Relaxed structures: Li2MnF6

In Li2MnF6, every Mn atom was replaced by Ti or Mo. Each began in the structure of Li2MnF6, and the atoms and the lattice relaxed within its symmetry.

Li2MnF6 (P42/mnm), spin-polarized, relaxed in PBE:
{"group": "P4_2/mnm", "cell": {"a": 4.657, "c": 8.926}, "sites": [["F", "4f", 0.2213, 0.7787, 0.5], ["F", "8j", 0.1888, 0.8113, 0.1504], ["Li", "4e", 0, 0, 0.3369], ["Mn", "2a", 0, 0, 0]]}

Li2MnF6 (P42/mnm), spin-polarized, relaxed in r2SCAN:
{"group": "P4_2/mnm", "cell": {"a": 4.557, "c": 8.744}, "sites": [["F", "4f", 0.2187, 0.7813, 0.5], ["F", "8j", 0.1908, 0.8092, 0.1519], ["Li", "4e", 0, 0, 0.3372], ["Mn", "2a", 0, 0, 0]]}

Li2TiF6 (P42/mnm), relaxed in PBE:
{"group": "P4_2/mnm", "cell": {"a": 4.719, "c": 9.059}, "sites": [["F", "4f", 0.2154, 0.7846, 0.5], ["F", "8j", 0.1924, 0.8076, 0.1527], ["Li", "4e", 0, 0, 0.339], ["Ti", "2a", 0, 0, 0]]}

Li2MoF6 (P42/mnm), spin-polarized, relaxed in PBE:
{"group": "P4_2/mnm", "cell": {"a": 4.741, "c": 9.38}, "sites": [["F", "4f", 0.2074, 0.7926, 0.5], ["F", "8j", 0.1918, 0.8082, 0.1612], ["Li", "4e", 0, 0, 0.3353], ["Mo", "2a", 0, 0, 0]]}

Li2TiF6 (P42/mnm), held on the lattice of Li2MnF6, relaxed in PBE:
{"group": "P4_2/mnm", "cell": {"a": 4.657, "c": 8.926}, "sites": [["F", "4f", 0.213, 0.787, 0.5], ["F", "8j", 0.1942, 0.8058, 0.1548], ["Li", "4e", 0, 0, 0.3384], ["Ti", "2a", 0, 0, 0]]}
